Relaxed structures: HfRu

In HfRu, every Hf atom was replaced by Ti, Zr or Nb. Each began in the structure of HfRu, and the atoms and the lattice relaxed within its symmetry.

NbRu (Pm-3m), held on the lattice of HfRu, relaxed in PBE (VASP):
{"group": "Pm-3m", "cell": {"a": 3.242}, "sites": [["Nb", "1a", 0, 0, 0], ["Ru", "1b", 0.5, 0.5, 0.5]]}
